Relaxed structures: Hg5Se2Te3

Biaxial strain was applied to Hg5Se2Te3 in the (001) plane. Positive strain is tensile. Indices refer to the conventional cell of the ordered crystal (C2). On the cubic axes of the simpler crystal in which Se and Te aren't told apart, (001) is of the type {210}. The atoms and the rest of the lattice relaxed, so that the only stress is the imposed one.

Hg5Se2Te3 (C2), -3% biaxial strain in the (001) plane, relaxed in PBE (Quantum ESPRESSO):
{"group": "C2", "cell": {"a": 14.091, "b": 6.318, "c": 10.15, "beta": 132.18}, "sites": [["Hg", "2a", 0, 0.1754, 0], ["Hg", "4c", 0.1087, 0.7034, 0.811], ["Hg", "4c", 0.205, 0.2187, 0.6126], ["Se", "4c", 0.1999, 0.9468, 0.0958], ["Te", "2b", 0, 0.9479, 0.5], ["Te", "4c", 0.0976, 0.4444, 0.2949]]}

Hg5Se2Te3 (C2), -1.5% biaxial strain in the (001) plane, relaxed in PBE (Quantum ESPRESSO):
{"group": "C2", "cell": {"a": 14.307, "b": 6.415, "c": 10.205, "beta": 133.56}, "sites": [["Hg", "2a", 0, 0.1733, 0], ["Hg", "4c", 0.1092, 0.7008, 0.8103], ["Hg", "4c", 0.2051, 0.2172, 0.6119], ["Se", "4c", 0.1994, 0.9478, 0.0953], ["Te", "2b", 0, 0.9509, 0.5], ["Te", "4c", 0.097, 0.4471, 0.294]]}

Hg5Se2Te3 (C2), +1.5% biaxial strain in the (001) plane, relaxed in PBE (Quantum ESPRESSO):
{"group": "C2", "cell": {"a": 14.281, "b": 6.611, "c": 10.173, "beta": 133.57}, "sites": [["Hg", "2a", 0, 0.1699, 0], ["Hg", "4c", 0.094, 0.7147, 0.799], ["Hg", "4c", 0.1998, 0.1968, 0.5905], ["Se", "4c", 0.104, 0.9499, 0.3027], ["Te", "2b", 0, 0.4551, 0.5], ["Te", "4c", 0.1963, 0.4511, 0.1001]]}

Hg5Se2Te3 (C2), +3% biaxial strain in the (001) plane, relaxed in PBE (Quantum ESPRESSO):
{"group": "C2", "cell": {"a": 14.035, "b": 6.708, "c": 10.071, "beta": 132.06}, "sites": [["Hg", "2a", 0, 0.1686, 0], ["Hg", "4c", 0.0943, 0.7137, 0.7994], ["Hg", "4c", 0.1992, 0.1952, 0.5899], ["Se", "4c", 0.104, 0.9507, 0.3023], ["Te", "2b", 0, 0.457, 0.5], ["Te", "4c", 0.1961, 0.4527, 0.1004]]}

Hg5Se2Te3 (C2), +3% biaxial strain in the (001) plane, other dimensions held, relaxed in PBE (Quantum ESPRESSO):
{"group": "C2", "cell": {"a": 14.54, "b": 6.708, "c": 10.428, "beta": 134.17}, "sites": [["Hg", "2a", 0, 0.8283, 0], ["Hg", "4c", 0.109, 0.3029, 0.4079], ["Hg", "4c", 0.2048, 0.7871, 0.7982], ["Se", "4c", 0.1989, 0.0494, 0.3023], ["Te", "2b", 0, 0.0454, 0.5], ["Te", "4c", 0.0966, 0.5487, 0.8996]]}
